Relaxed structures: MoIrCo2

In MoIrCo2, one Ir atom in 8 was replaced by Rh or Ag. All runs used one cell of 32 atoms, in which the atoms and the lattice relaxed.

Rh substituting for Ir in MoIrCo2 (P4/mmm), 1 in 8, spin-polarized, relaxed in PBEsol:
{"group": "I4/mmm", "cell": {"a": 7.369, "c": 14.438}, "sites": [["Co", "16n", 0, 0.2497, 0.1249], ["Co", "16n", 0, 0.2504, 0.375], ["Ir", "2a", 0, 0, 0], ["Ir", "4c", 0, 0.5, 0], ["Ir", "4d", 0, 0.5, 0.25], ["Ir", "4e", 0, 0, 0.2506], ["Mo", "8f", 0.25, 0.25, 0.25], ["Mo", "8h", 0.2494, 0.2494, 0.5], ["Rh", "2b", 0, 0, 0.5]]}

Rh substituting for Ir in MoIrCo2 (P4/mmm), 1 in 8, spin-polarized, relaxed in r2SCAN (doubtful):
{"group": "I4/mmm", "cell": {"a": 7.409, "c": 14.588}, "sites": [["Co", "16n", 0, 0.2497, 0.1249], ["Co", "16n", 0, 0.2504, 0.3751], ["Ir", "2a", 0, 0, 0], ["Ir", "4c", 0, 0.5, 0], ["Ir", "4d", 0, 0.5, 0.25], ["Ir", "4e", 0, 0, 0.2503], ["Mo", "8f", 0.25, 0.25, 0.25], ["Mo", "8h", 0.2497, 0.2497, 0.5], ["Rh", "2b", 0, 0, 0.5]]}

Ag substituting for Ir in MoIrCo2 (P4/mmm), 1 in 8, spin-polarized, relaxed in PBEsol:
{"group": "I4/mmm", "cell": {"a": 7.403, "c": 14.395}, "sites": [["Ag", "2b", 0, 0, 0.5], ["Co", "16n", 0, 0.2497, 0.1252], ["Co", "16n", 0, 0.2546, 0.374], ["Ir", "2a", 0, 0, 0], ["Ir", "4c", 0, 0.5, 0], ["Ir", "4d", 0, 0.5, 0.25], ["Ir", "4e", 0, 0, 0.2518], ["Mo", "8f", 0.25, 0.25, 0.25], ["Mo", "8h", 0.2457, 0.2457, 0]]}

Ag substituting for Ir in MoIrCo2 (P4/mmm), 1 in 8, spin-polarized, relaxed in r2SCAN (doubtful):
{"group": "I4/mmm", "cell": {"a": 7.456, "c": 14.577}, "sites": [["Ag", "2a", 0, 0, 0], ["Co", "16n", 0, 0.2487, 0.3747], ["Co", "16n", 0, 0.2546, 0.1254], ["Ir", "2b", 0, 0, 0.5], ["Ir", "4c", 0, 0.5, 0], ["Ir", "4d", 0, 0.5, 0.25], ["Ir", "4e", 0, 0, 0.2488], ["Mo", "8f", 0.25, 0.25, 0.25], ["Mo", "8h", 0.2436, 0.2436, 0.5]]}
